Rh4Zn3Al (I4/mmm)

This crystal was modelled from Pt4Zn3Al (I4/mmm) by replacing Pt by Rh.

Structure relaxed by r2SCAN in a DFT program. Relaxed separately: the hybrid HSE06, PBEsol and the machine-learned potential SevenNet-l3i5.

Computing times, on virtual CPUs of a shared AMD EPYC server
Method | k-points | One run
r2SCAN | 9×9×9 | 66 s on 1 CPU
PBEsol | 9×9×9 | 34 s on 1 CPU
r2SCAN (second run) | 9×9×9 | 31 s on 1 CPU
HSE06 | 7×7×7 | 38 s on 6 CPUs
SevenNet-l3i5 | n/a | under 1 s on 1 CPU
PBEsol+DMFT (w2dynamics) | 10×10×10 | not given
One run is the wall time to compute the 8-atom cell from scratch, at fixed geometry with those k-points, plus any analysis of its bands, orbitals and charges, which differs between methods. DMFT's k-points and times are for primitive cells, which can have fewer atoms, and one run covers its bands and all the iterations of its loop.

The cell's proportions changed by 24% as it relaxed. HSE06 tends to make a metal's bands too wide and its moments too large, so a GGA is often nearer to measurement. The density of states is a broadened average over interpolated bands, and can be 20% or more from the value at the Fermi level itself.

The crystal is tetragonal (I4/mmm). Its primitive cell in fractional coordinates:
a, b, c = 4.215, 4.215, 6.67 Å; α, β, γ = 108.42°, 71.58°, 90°
Al 0.5 0.5 0
Zn 0 0 0
Zn 0.2489 0.7511 0.5022
Zn 0.7511 0.2489 0.4978
Rh 0.6237 0.8763 0.7527
Rh 0.3763 0.1237 0.2473
Rh 0.1237 0.3763 0.7527
Rh 0.8763 0.6237 0.2473

Property | Method and value
Formation energy (eV/atom) | r2SCAN gives −0.651, HSE06 gives −0.782, PBEsol gives −0.586, SevenNet-l3i5 gives −0.625
Volume per atom (Å³) | r2SCAN gives 13.25, HSE06 gives 13.29, PBEsol gives 13.11, SevenNet-l3i5 gives 13.86
Bulk modulus (GPa) | HSE06 gives 195, PBEsol gives 205, SevenNet-l3i5 gives 184
Density of states at E_F (states/eV per atom) | r2SCAN gives 0.38, HSE06 gives 0.32, PBEsol gives 0.41
Shear modulus (GPa) | HSE06 gives 94, PBEsol gives 96, SevenNet-l3i5 gives 54
Debye temperature from elasticity (K) | HSE06 gives 433, PBEsol gives 435, SevenNet-l3i5 gives 333

It has no band gap in r2SCAN, and the states at the Fermi level are mainly Rh d. It has none in HSE06 either. Dynamical mean-field theory (PBEsol+DMFT in w2dynamics; U = 4.5 eV and J = 0.67 eV on Rh d) describes the paramagnet at 600 K. Such results depend on U and J. The paramagnet is a Fermi liquid. It has a mass enhancement of 1.1 and no large unscreened d moment.

At 0 K, r2SCAN finds no imaginary vibration at the zone centre.